Relaxed structures: WMoSe3Te

In WMoSe3Te, one Mo atom in 4 was replaced by V, Cr or Bi. All runs used one cell of 24 atoms, in which the atoms and the lattice relaxed.

WMoSe3Te (P3m1), relaxed in rev-vdW-DF2 (VASP):
{"group": "P3m1", "cell": {"a": 3.358, "c": 13.334}, "sites": [["Mo", "1c", "2/3", "1/3", 0.761], ["Se", "1b", "1/3", "2/3", 0.8842], ["Se", "1c", "2/3", "1/3", 0.1203], ["Se", "1c", "2/3", "1/3", 0.3704], ["Te", "1b", "1/3", "2/3", 0.6186], ["W", "1b", "1/3", "2/3", 0.2455]]}

V substituting for Mo in WMoSe3Te (P3m1), 1 in 4, relaxed in rev-vdW-DF2 (VASP):
{"group": "P3m1", "cell": {"a": 6.737, "c": 13.175}, "sites": [["Mo", "3d", 0.0021, 0.5011, 0.2358], ["Se", "1a", 0, 0, 0.6303], ["Se", "1a", 0, 0, 0.8827], ["Se", "1b", "1/3", "2/3", 0.1115], ["Se", "3d", 0.0002, 0.5001, 0.6304], ["Se", "3d", 0.3262, 0.1631, 0.1166], ["Se", "3d", 0.5003, 0.0007, 0.8829], ["Te", "1b", "1/3", "2/3", 0.3804], ["Te", "3d", 0.3298, 0.1649, 0.3783], ["V", "1a", 0, 0, 0.2356], ["W", "1b", "1/3", "2/3", 0.7571], ["W", "3d", 0.3333, 0.1667, 0.7567]]}

Cr substituting for Mo in WMoSe3Te (P3m1), 1 in 4, relaxed in rev-vdW-DF2 (VASP) (doubtful):
{"group": "P3m1", "cell": {"a": 6.699, "c": 13.3}, "sites": [["Cr", "1a", 0, 0, 0.2401], ["Mo", "3d", 0.0031, 0.5015, 0.2383], ["Se", "1a", 0, 0, 0.6291], ["Se", "1a", 0, 0, 0.8802], ["Se", "1b", "1/3", "2/3", 0.1133], ["Se", "3d", 0.3222, 0.1611, 0.1193], ["Se", "3d", 0.5, 0, 0.6291], ["Se", "3d", 0.5002, 0.0003, 0.8804], ["Te", "1b", "1/3", "2/3", 0.3823], ["Te", "3d", 0.327, 0.1635, 0.3783], ["W", "1b", "1/3", "2/3", 0.7548], ["W", "3d", 0.3333, 0.1666, 0.7546]]}

Bi substituting for Mo in WMoSe3Te (P3m1), 1 in 4, relaxed in rev-vdW-DF2 (VASP):
{"group": "P3m1", "cell": {"a": 6.804, "c": 13.549}, "sites": [["Bi", "1a", 0, 0, 0.2204], ["Mo", "3d", 0.5036, 0.0073, 0.2402], ["Se", "1a", 0, 0, 0.6338], ["Se", "1a", 0, 0, 0.8775], ["Se", "1b", "1/3", "2/3", 0.125], ["Se", "3d", 0.0009, 0.5005, 0.8772], ["Se", "3d", 0.3783, 0.1892, 0.1053], ["Se", "3d", 0.5, 0.0001, 0.6334], ["Te", "1b", "1/3", "2/3", 0.3762], ["Te", "3d", 0.3542, 0.1771, 0.3924], ["W", "1b", "1/3", "2/3", 0.755], ["W", "3d", 0.3334, 0.1667, 0.7555]]}
